Relaxed structures: HfZrW4

In HfZrW4, every W atom was replaced by Mo or Re. Each began in the structure of HfZrW4, and the atoms and the lattice relaxed within its symmetry.

HfZrW4 (F-43m), relaxed in AM05 (Quantum ESPRESSO):
{"group": "F-43m", "cell": {"a": 7.554}, "sites": [["Hf", "4a", 0, 0, 0], ["W", "16e", 0.125, 0.125, 0.625], ["Zr", "4c", 0.25, 0.25, 0.25]]}

HfZrW4 (F-43m), relaxed in mBEEF (VASP):
{"group": "F-43m", "cell": {"a": 7.529}, "sites": [["Hf", "4a", 0, 0, 0], ["W", "16e", 0.125, 0.125, 0.625], ["Zr", "4c", 0.25, 0.25, 0.25]]}

HfZrW4 (F-43m), relaxed in TPSS (VASP):
{"group": "F-43m", "cell": {"a": 7.608}, "sites": [["Hf", "4a", 0, 0, 0], ["W", "16e", 0.125, 0.125, 0.625], ["Zr", "4c", 0.25, 0.25, 0.25]]}

HfZrMo4 (F-43m), relaxed in r2SCAN (our DFT code):
{"group": "F-43m", "cell": {"a": 7.572}, "sites": [["Hf", "4a", 0, 0, 0], ["Mo", "16e", 0.125, 0.125, 0.625], ["Zr", "4c", 0.25, 0.25, 0.25]]}

HfZrMo4 (F-43m), relaxed in AM05 (Quantum ESPRESSO):
{"group": "F-43m", "cell": {"a": 7.506}, "sites": [["Hf", "4a", 0, 0, 0], ["Mo", "16e", 0.125, 0.125, 0.625], ["Zr", "4c", 0.25, 0.25, 0.25]]}

HfZrMo4 (F-43m), relaxed in mBEEF (VASP):
{"group": "F-43m", "cell": {"a": 7.518}, "sites": [["Hf", "4a", 0, 0, 0], ["Mo", "16e", 0.125, 0.125, 0.625], ["Zr", "4c", 0.25, 0.25, 0.25]]}

HfZrMo4 (F-43m), relaxed in TPSS (VASP):
{"group": "F-43m", "cell": {"a": 7.564}, "sites": [["Hf", "4a", 0, 0, 0], ["Mo", "16e", 0.125, 0.125, 0.625], ["Zr", "4c", 0.25, 0.25, 0.25]]}

HfZrMo4 (F-43m), relaxed in HSE06 (our DFT code):
{"group": "F-43m", "cell": {"a": 7.549}, "sites": [["Hf", "4a", 0, 0, 0], ["Mo", "16e", 0.125, 0.125, 0.625], ["Zr", "4c", 0.25, 0.25, 0.25]]}

HfZrRe4 (F-43m), relaxed in PBEsol (our DFT code):
{"group": "F-43m", "cell": {"a": 7.412}, "sites": [["Hf", "4a", 0, 0, 0], ["Re", "16e", 0.1251, 0.1251, 0.6251], ["Zr", "4c", 0.25, 0.25, 0.25]]}

HfZrRe4 (F-43m), relaxed in AM05 (Quantum ESPRESSO):
{"group": "F-43m", "cell": {"a": 7.403}, "sites": [["Hf", "4a", 0, 0, 0], ["Re", "16e", 0.1251, 0.1251, 0.6251], ["Zr", "4c", 0.25, 0.25, 0.25]]}

HfZrRe4 (F-43m), relaxed in mBEEF (VASP):
{"group": "F-43m", "cell": {"a": 7.361}, "sites": [["Hf", "4a", 0, 0, 0], ["Re", "16e", 0.1251, 0.1251, 0.6251], ["Zr", "4c", 0.25, 0.25, 0.25]]}

HfZrRe4 (F-43m), relaxed in TPSS (VASP):
{"group": "F-43m", "cell": {"a": 7.441}, "sites": [["Hf", "4a", 0, 0, 0], ["Re", "16e", 0.1251, 0.1251, 0.6251], ["Zr", "4c", 0.25, 0.25, 0.25]]}

HfZrRe4 (F-43m), relaxed in HSE06 (our DFT code):
{"group": "F-43m", "cell": {"a": 7.433}, "sites": [["Hf", "4a", 0, 0, 0], ["Re", "16e", 0.125, 0.125, 0.625], ["Zr", "4c", 0.25, 0.25, 0.25]]}

HfZrRe4 (F-43m), relaxed in optB88-vdW (CP2K):
{"group": "F-43m", "cell": {"a": 7.482}, "sites": [["Hf", "4a", 0, 0, 0], ["Re", "16e", 0.1251, 0.1251, 0.6251], ["Zr", "4c", 0.25, 0.25, 0.25]]}
